Relaxed structures: K2SrCd2O4

Films of K2SrCd2O4 with (010) faces were cut to different thicknesses. Each has the bulk's composition, and bare surfaces. Indices refer to the conventional cell of the ordered crystal (C2/m). The in-plane lattice was held at the bulk's, and all atoms relaxed.

K2SrCd2O4 (C2/m), relaxed in r2SCAN+D3(BJ)-ATM:
{"group": "C2/m", "cell": {"a": 12.51, "b": 3.711, "c": 8.937, "beta": 127.06}, "sites": [["Cd", "4i", 0.1255, 0.5, 0.3774], ["K", "4i", 0.1842, 0, 0.7929], ["O", "4i", 0.0664, 0.5, 0.8763], ["O", "4i", 0.219, 0, 0.3289], ["Sr", "2a", 0, 0, 0]]}

The (010) surface of K2SrCd2O4 (C2/m), 3.7 Å film, relaxed in HSE06:
18
Lattice="10.1375 -0.0116 0 -1.204 8.9652 0 0 0 14.8562" pbc="T T F"
K 2.586 1.034 6.276
K 6.348 7.92 6.276
Sr 4.467 4.477 6.573
O 6.828 3.623 6.812
O 2.105 5.33 6.812
Cd 8.655 2.714 6.922
Cd 0.279 6.24 6.922
O 0.389 1.987 7.128
O 8.545 6.967 7.128
O 4.078 2.49 7.728
O 4.855 6.464 7.728
Cd 5.949 1.751 7.934
Cd 2.984 7.202 7.934
O 7.776 0.842 8.044
O 1.157 8.112 8.044
Sr 0 0 8.284
K 1.881 3.443 8.58
K 7.053 5.511 8.58

The (010) surface of K2SrCd2O4 (C2/m), 3.7 Å film, relaxed in PBEsol:
18
Lattice="10.0355 0 0 -1.1818 8.8666 0 0 0 14.8562" pbc="T T F"
K 2.558 1.005 6.268
K 6.296 7.861 6.268
Sr 4.427 4.433 6.539
O 6.754 3.602 6.795
O 2.1 5.264 6.795
Cd 8.584 2.722 6.938
Cd 0.27 6.145 6.938
O 0.407 1.968 7.14
O 8.447 6.899 7.14
O 4.02 2.466 7.716
O 4.834 6.401 7.716
Cd 5.878 1.711 7.918
Cd 2.975 7.155 7.918
O 7.709 0.831 8.061
O 1.145 8.036 8.061
Sr 0 0 8.317
K 1.869 3.428 8.588
K 6.984 5.439 8.588

The (010) surface of K2SrCd2O4 (C2/m), 3.7 Å film, relaxed in r2SCAN:
18
Lattice="10.1049 -0.0249 0 -1.2119 8.9148 0 0 0 14.8562" pbc="T T F"
K 2.559 1.003 6.258
K 6.334 7.887 6.258
Sr 4.447 4.445 6.532
O 6.791 3.591 6.793
O 2.102 5.299 6.793
Cd 8.635 2.718 6.937
Cd 0.258 6.172 6.937
O 0.397 1.986 7.143
O 8.496 6.904 7.143
O 4.05 2.459 7.714
O 4.843 6.431 7.714
Cd 5.917 1.702 7.919
Cd 2.976 7.188 7.919
O 7.761 0.829 8.063
O 1.132 8.061 8.063
Sr 0 0 8.325
K 1.887 3.442 8.599
K 7.006 5.448 8.599

The (010) surface of K2SrCd2O4 (C2/m), 3.7 Å film, relaxed in r2SCAN+D3(BJ)-ATM:
18
Lattice="10.0731 -0.037 0 -1.2189 8.8644 0 0 0 14.8562" pbc="T T F"
K 2.55 0.984 6.255
K 6.304 7.844 6.255
Sr 4.427 4.414 6.52
O 6.763 3.559 6.775
O 2.091 5.268 6.775
Cd 8.608 2.697 6.928
Cd 0.246 6.131 6.928
O 0.398 1.974 7.137
O 8.457 6.853 7.137
O 4.03 2.44 7.72
O 4.825 6.388 7.72
Cd 5.892 1.68 7.929
Cd 2.962 7.147 7.929
O 7.737 0.818 8.081
O 1.117 8.01 8.081
Sr 0 0 8.336
K 1.877 3.43 8.601
K 6.977 5.398 8.601

The (010) surface of K2SrCd2O4 (C2/m), 5.6 Å film, relaxed in HSE06:
27
Lattice="10.1375 -0.0116 0 -1.204 8.9652 0 0 0 16.7124" pbc="T T F"
K 2.607 1.109 6.474
K 6.327 7.844 6.474
Cd 8.435 2.421 6.559
O 6.591 3.288 6.552
Sr 4.467 4.477 6.647
O 2.343 5.665 6.552
Cd 0.499 6.533 6.559
O 0.199 1.867 6.671
O 8.735 7.087 6.671
Sr 0 0 8.356
O 7.598 0.722 8.356
Cd 5.911 2.029 8.356
O 3.9 2.864 8.356
K 1.264 3.652 8.356
K 7.67 5.302 8.356
O 5.034 6.09 8.356
Cd 3.023 6.924 8.356
O 1.336 8.231 8.356
O 0.199 1.867 10.042
O 8.735 7.087 10.042
Sr 4.467 4.477 10.065
K 2.607 1.109 10.239
Cd 8.435 2.421 10.153
O 6.591 3.288 10.16
O 2.343 5.665 10.16
Cd 0.499 6.533 10.153
K 6.327 7.844 10.239

The (010) surface of K2SrCd2O4 (C2/m), 5.6 Å film, relaxed in PBEsol:
27
Lattice="10.0355 0 0 -1.1818 8.8666 0 0 0 16.7124" pbc="T T F"
K 2.61 1.087 6.475
K 6.244 7.78 6.475
Cd 8.374 2.416 6.59
O 6.528 3.263 6.558
Sr 4.427 4.433 6.648
O 2.326 5.603 6.558
Cd 0.479 6.45 6.59
O 0.235 1.848 6.681
O 8.619 7.018 6.681
Sr 0 0 8.356
O 7.537 0.705 8.356
Cd 5.846 1.998 8.356
O 3.844 2.839 8.356
K 1.256 3.629 8.356
K 7.598 5.238 8.356
O 5.009 6.027 8.356
Cd 3.008 6.868 8.356
O 1.317 8.161 8.356
O 0.235 1.848 10.032
O 8.619 7.018 10.032
Cd 8.374 2.416 10.122
Sr 4.427 4.433 10.064
Cd 0.479 6.45 10.122
K 2.61 1.087 10.237
O 6.528 3.263 10.154
O 2.326 5.603 10.154
K 6.244 7.78 10.237

The (010) surface of K2SrCd2O4 (C2/m), 5.6 Å film, relaxed in r2SCAN:
27
Lattice="10.1049 -0.0249 0 -1.2119 8.9148 0 0 0 16.7124" pbc="T T F"
K 2.616 1.092 6.467
K 6.277 7.798 6.467
Cd 8.416 2.404 6.586
O 6.558 3.253 6.562
Sr 4.447 4.445 6.636
O 2.335 5.637 6.562
Cd 0.477 6.486 6.586
O 0.217 1.862 6.672
O 8.676 7.028 6.672
Sr 0 0 8.356
O 7.589 0.71 8.356
Cd 5.868 1.979 8.356
O 3.864 2.831 8.356
K 1.261 3.648 8.356
K 7.632 5.242 8.356
O 5.029 6.059 8.356
Cd 3.025 6.91 8.356
O 1.304 8.18 8.356
O 0.217 1.862 10.04
O 8.676 7.028 10.04
Cd 8.416 2.404 10.126
Sr 4.447 4.445 10.077
Cd 0.477 6.486 10.126
K 2.616 1.092 10.246
O 6.558 3.253 10.15
O 2.335 5.637 10.15
K 6.277 7.798 10.246

The (010) surface of K2SrCd2O4 (C2/m), 5.6 Å film, relaxed in r2SCAN+D3(BJ)-ATM:
27
Lattice="10.0731 -0.037 0 -1.2189 8.8644 0 0 0 16.7124" pbc="T T F"
K 2.614 1.082 6.464
K 6.24 7.745 6.464
Cd 8.389 2.383 6.586
O 6.529 3.22 6.56
Sr 4.427 4.414 6.634
O 2.325 5.608 6.56
Cd 0.465 6.444 6.586
O 0.222 1.856 6.671
O 8.632 6.971 6.671
Sr 0 0 8.356
O 7.566 0.695 8.356
Cd 5.839 1.947 8.356
O 3.843 2.804 8.356
K 1.255 3.63 8.356
K 7.599 5.198 8.356
O 5.011 6.023 8.356
Cd 3.015 6.881 8.356
O 1.288 8.133 8.356
O 0.222 1.856 10.041
O 8.632 6.971 10.041
Cd 8.389 2.383 10.127
Sr 4.427 4.414 10.078
Cd 0.465 6.444 10.127
K 2.614 1.082 10.248
O 6.529 3.22 10.153
O 2.325 5.608 10.153
K 6.24 7.745 10.248

The (010) surface of K2SrCd2O4 (C2/m), 7.4 Å film, relaxed in HSE06:
36
Lattice="10.1375 -0.0116 0 -1.204 8.9652 0 0 0 18.5685" pbc="T T F"
K 2.684 1.022 6.525
O 6.731 3.436 6.535
O 2.202 5.518 6.535
K 6.249 7.932 6.525
Cd 8.553 2.526 6.567
Sr 4.467 4.477 6.586
Cd 0.381 6.428 6.567
O 0.277 1.842 6.743
O 8.657 7.112 6.743
O 4.002 2.789 8.18
O 4.931 6.164 8.18
Sr 0 0 8.329
Cd 6.046 2.235 8.347
Cd 2.887 6.719 8.347
O 7.747 0.935 8.378
K 1.383 3.55 8.383
K 7.55 5.404 8.383
O 1.187 8.019 8.378
K 3.083 0.927 10.185
Cd 8.558 2.231 10.221
O 6.858 3.53 10.191
Sr 4.467 4.477 10.24
O 2.076 5.424 10.191
Cd 0.376 6.723 10.221
K 5.85 8.027 10.185
O 0.465 1.688 10.388
O 8.469 7.266 10.388
O 4.19 2.635 11.825
O 4.743 6.319 11.825
Sr 0 0 11.983
O 7.873 1.03 12.034
Cd 6.051 1.94 12.002
K 1.782 3.455 12.044
K 7.151 5.499 12.044
Cd 2.882 7.014 12.002
O 1.06 7.924 12.034

The (010) surface of K2SrCd2O4 (C2/m), 7.4 Å film, relaxed in PBEsol:
36
Lattice="10.0355 0 0 -1.1818 8.8666 0 0 0 18.5685" pbc="T T F"
K 2.672 0.991 6.531
K 6.182 7.875 6.531
Cd 8.484 2.526 6.605
O 6.658 3.413 6.553
Sr 4.427 4.433 6.591
O 2.196 5.454 6.553
Cd 0.369 6.34 6.605
O 0.302 1.821 6.756
O 8.552 7.046 6.756
O 3.939 2.765 8.192
O 4.915 6.102 8.192
Sr 0 0 8.347
O 7.677 0.919 8.382
Cd 5.97 2.192 8.357
K 1.366 3.523 8.39
K 7.487 5.343 8.39
Cd 2.884 6.674 8.357
O 1.177 7.947 8.382
K 3.061 0.91 10.178
Cd 8.492 2.241 10.211
O 6.785 3.514 10.186
Sr 4.427 4.433 10.222
O 2.068 5.353 10.186
Cd 0.361 6.625 10.211
K 5.793 7.956 10.178
O 0.488 1.668 10.377
O 8.365 7.198 10.377
O 4.125 2.613 11.813
O 4.729 6.254 11.813
Sr 0 0 11.978
O 7.804 1.02 12.015
Cd 5.978 1.907 11.964
K 1.755 3.442 12.038
K 7.099 5.424 12.038
Cd 2.876 6.96 11.964
O 1.049 7.846 12.015

The (010) surface of K2SrCd2O4 (C2/m), 7.4 Å film, relaxed in r2SCAN:
36
Lattice="10.1049 -0.0249 0 -1.2119 8.9148 0 0 0 18.5685" pbc="T T F"
K 2.678 0.989 6.513
K 6.215 7.901 6.513
Cd 8.53 2.522 6.596
O 6.692 3.407 6.553
Sr 4.447 4.445 6.574
O 2.201 5.483 6.553
Cd 0.363 6.368 6.596
O 0.288 1.836 6.74
O 8.605 7.054 6.74
O 3.965 2.761 8.191
O 4.928 6.129 8.191
Sr 0 0 8.341
O 7.732 0.922 8.377
Cd 6.003 2.18 8.358
K 1.376 3.532 8.39
K 7.517 5.358 8.39
Cd 2.89 6.71 8.358
O 1.161 7.968 8.377
K 3.07 0.913 10.179
Cd 8.548 2.24 10.21
O 6.819 3.498 10.192
Sr 4.447 4.445 10.228
O 2.074 5.392 10.192
Cd 0.345 6.65 10.21
K 5.823 7.977 10.179
O 0.481 1.684 10.377
O 8.412 7.206 10.377
O 4.159 2.609 11.828
O 4.734 6.281 11.828
Sr 0 0 11.994
O 7.859 1.013 12.016
Cd 6.021 1.898 11.973
Cd 2.872 6.992 11.973
O 1.034 7.877 12.016
K 1.769 3.456 12.055
K 7.124 5.434 12.055

The (010) surface of K2SrCd2O4 (C2/m), 7.4 Å film, relaxed in r2SCAN+D3(BJ)-ATM:
36
Lattice="10.0731 -0.037 0 -1.2189 8.8644 0 0 0 18.5685" pbc="T T F"
K 2.674 0.974 6.513
K 6.18 7.853 6.513
Cd 8.505 2.505 6.597
O 6.663 3.377 6.554
Sr 4.427 4.414 6.577
O 2.191 5.451 6.554
Cd 0.35 6.322 6.597
O 0.291 1.828 6.736
O 8.563 6.999 6.736
O 3.945 2.734 8.196
O 4.909 6.094 8.196
Sr 0 0 8.341
O 7.71 0.907 8.378
Cd 5.977 2.15 8.361
K 1.368 3.509 8.396
K 7.486 5.318 8.396
Cd 2.877 6.678 8.361
O 1.144 7.92 8.378
K 3.059 0.904 10.172
Cd 8.523 2.227 10.208
O 6.79 3.47 10.19
Sr 4.427 4.414 10.228
O 2.064 5.358 10.19
Cd 0.331 6.6 10.208
K 5.795 7.923 10.172
O 0.482 1.68 10.372
O 8.372 7.148 10.372
O 4.136 2.585 11.832
O 4.718 6.242 11.832
Sr 0 0 11.992
O 7.837 1 12.015
Cd 5.996 1.871 11.971
Cd 2.859 6.956 11.971
O 1.017 7.828 12.015
K 1.753 3.44 12.056
K 7.101 5.388 12.056
